Relaxed structures: CoPt2Ni2

In CoPt2Ni2, every Ni atom was replaced by Fe or Pd. Each began in the structure of CoPt2Ni2, and the atoms and the lattice relaxed within its symmetry.

CoPt2Ni2 (I4mm), spin-polarized, relaxed in HSE06 (doubtful):
{"group": "I4mm", "cell": {"a": 2.743, "c": 17.768}, "sites": [["Co", "2a", 0, 0, 0.1971], ["Ni", "2a", 0, 0, 0.4003], ["Ni", "2a", 0, 0, 0.6012], ["Pt", "2a", 0, 0, 0.0021], ["Pt", "2a", 0, 0, 0.7993]]}

CoPt2Fe2 (I4mm), spin-polarized, relaxed in HSE06:
{"group": "I4mm", "cell": {"a": 2.81, "c": 17.279}, "sites": [["Co", "2a", 0, 0, 0.1911], ["Fe", "2a", 0, 0, 0.3992], ["Fe", "2a", 0, 0, 0.6087], ["Pt", "2a", 0, 0, 0.0091], ["Pt", "2a", 0, 0, 0.7918]]}

CoPt2Pd2 (I4mm), held on the lattice of CoPt2Ni2, spin-polarized, relaxed in PBEsol:
{"group": "I4mm", "cell": {"a": 2.651, "c": 17.68}, "sites": [["Co", "2a", 0, 0, 0.1995], ["Pd", "2a", 0, 0, 0.3974], ["Pd", "2a", 0, 0, 0.6091], ["Pt", "2a", 0, 0, 0.003], ["Pt", "2a", 0, 0, 0.791]]}
